Monoclinic Na2Co2C2O7 from first principles

The starting structure is that of Na2Al2B2O7 (Cc), with Al replaced by Co, and B replaced by C.

Method
VASP relaxed the atoms and the lattice in PBE+U, with PBE PAW potentials (C, O, Na_pv, Co), a 520 eV cutoff, Gaussian smearing of 0.05 eV, U = 3.32 eV on Co d and 5×5×2 k-points along the computed cell's own vectors. r2SCAN was run once at that geometry, with no U, from the same starting spins. The spins are collinear and spin–orbit coupling is left out, so no moment has an orbital part. An atom's moment is the part within a sphere round it, so the atoms' moments needn't add up to the cell's. In a test, such moments on V to Ni lay typically 0.2 to 0.4 μB from measured ordered moments. In a test, a search of spin orders like the one below ended with antiparallel spins for three in four known antiferromagnets, and with parallel ones for seven in eight ferromagnets.

Computing times, on virtual CPUs of a shared server
Method | k-points | Work | Runs | Total CPU time
PBE+U (VASP) | 5×5×2 | 1 cell of 26 atoms, relaxed | 9 | 4.3 h
r2SCAN (VASP) | 5×5×2 | 1 cell of 26 atoms, fixed geometry | 1 | 66 min
A total includes any relaxation, mostly from another method's geometry, and further runs for band edges, spin states, other properties or references, whose cells and meshes can differ.

The PBE+U formation energy is against the pure elements, each relaxed by the same method but with no U on Co. It includes the fitted corrections of Wang et al. (2021) that the Materials Project uses: −0.687 eV for each O and −1.638 eV for each Co. In a test on known compounds, such values lay typically 0.05 eV per atom from measured enthalpies, and over 0.18 in one case of ten. It doesn't show whether the crystal is stable against other compounds.

Structure
The crystal is monoclinic, Cc (No. 9), with a = 4.989 Å, b = 8.493 Å, c = 15.955 Å, β = 90.4°. These and the sites are of the conventional cell, and the computed one has 26 atoms.

Element | Site | Position | Spin moment in PBE+U (μB) | Spin moment in r2SCAN (μB)
C | 4a | 0.0147, 0.6490, 0.4003 | 0.01 | 0.00
C | 4a | 0.4846, 0.1859, 0.0999 | −0.01 | 0.00
O | 4a | 0.4045, 0.2038, 0.7496 | 0.00 | 0.00
O | 4a | 0.3452, 0.0577, 0.1102 | −0.04 | −0.05
O | 4a | 0.3663, 0.3222, 0.1066 | −0.04 | −0.05
O | 4a | 0.2363, 0.6801, 0.0817 | −0.03 | −0.04
O | 4a | 0.1570, 0.5206, 0.3968 | 0.04 | 0.05
O | 4a | 0.1328, 0.2183, 0.9154 | 0.04 | 0.04
O | 4a | 0.2560, 0.1406, 0.3897 | 0.04 | 0.05
Na | 4a | 0.0003, 0.0078, 0.0004 | 0.00 | 0.00
Na | 4a | 0.0638, 0.0159, 0.2490 | 0.00 | 0.00
Co | 4a | 0.4954, 0.1839, 0.8618 | 2.63 | 2.56
Co | 4a | 0.4810, 0.1614, 0.6387 | −2.63 | −2.56

Results
Net spin moment of the 26-atom cell: PBE+U gives 0.00 μB, r2SCAN gives 0.00 μB
Formation energy: PBE+U gives −1.771 eV/atom
Volume: PBE+U gives 13.00 Å³ per atom

In PBE+U the state given has antiparallel spins that cancel, and a gap at the computed k-points. Its spins started with sizes of 4 μB on Co. The crystal was first relaxed from a start with parallel spins, and two other patterns of signs were then tried at that geometry. The lower lay 37 meV per atom of Co below the first state, so it was relaxed in its turn and is the one given. The first had parallel spins, with a net moment of 12.00 μB for this cell. An order that wasn't tried may lie lower. The relaxation kept the symmetry of the atoms and their starting spins. Any distortions of under 0.02 Å were then averaged out.